Computed properties of Lu2YBiO6 (R3)

Lu2YBiO6 was modelled from LuBiO3 (R3c) by replacing 50% of the Bi by Sb in an ordered pattern, then replacing Sb by Y.

The geometry is from r2SCAN (our DFT code, 500 eV cutoff) under symmetry constraints. Single-point runs followed with the hybrid HSE06 (VASP). Values from PBEsol (our DFT code) follow a separate relaxation.

Computing times, on virtual CPUs of a shared AMD EPYC server
Method | k-points | One run
r2SCAN (our DFT code) | 5×5×5 | 38 s on 1 CPU
PBEsol (our DFT code) | 5×5×5 | 27 s on 1 CPU
r2SCAN+rVV10 (our DFT code) | 5×5×5 | 31 s on 1 CPU
DSH (our DFT code) | 3×3×3 | 85 s on 1 CPU
HSE06 (VASP) | 3×3×3 | not given
One run is the wall time to compute the 10-atom cell from scratch, at fixed geometry with those k-points, plus any analysis of its bands, orbitals and charges, which differs between methods. One run of DSH (our DFT code) leaves out the run for its permittivity. Semilocal runs correct the energies, forces and stresses of HSE06 (VASP) for a coarse k-mesh, and a single run's time leaves them out.

Spin-orbit coupling is left out of the properties listed below, though the crystal holds Bi. The HSE06 k-mesh is coarse, which can put its gap about 0.05 eV off.

The crystal is trigonal (R3). Its primitive cell in POSCAR format:
Lu2YBiO6
1.0
0 3.3435 -4.9773
2.8956 -1.6718 -4.9773
-2.8956 -1.6718 -4.9773
O Lu Y Bi
6 2 1 1
Direct
0.108 0.3827 0.6958
0.3827 0.6958 0.108
0.6958 0.108 0.3827
0.1964 0.8577 0.6331
0.6331 0.1964 0.8577
0.8577 0.6331 0.1964
0.0004 0.0004 0.0004
0.5003 0.5003 0.5003
0.7849 0.7849 0.7849
0.2825 0.2825 0.2825

Property | r2SCAN | HSE06 | PBEsol
Band gap (eV) | 3.55 | 4.29 | 3.17
Formation energy (eV/atom) | −3.171 | n/a | −2.986
Volume per atom (Å³) | 14.46 | n/a | 14.27
Mean static permittivity | 25.2 | n/a | 23.8
Bulk modulus (GPa) | n/a | n/a | 139
Harmonic-mean electron mass (m_e) | 1.180 | 1.092 | 1.276

In r2SCAN the gap is direct; the valence edge is mainly O p; the conduction edge is mainly Bi p and O p. AK13 in the program VASP disagrees on the harmonic-mean electron mass, giving 1.737 m_e.

At 0 K, r2SCAN finds no imaginary vibration at the zone centre.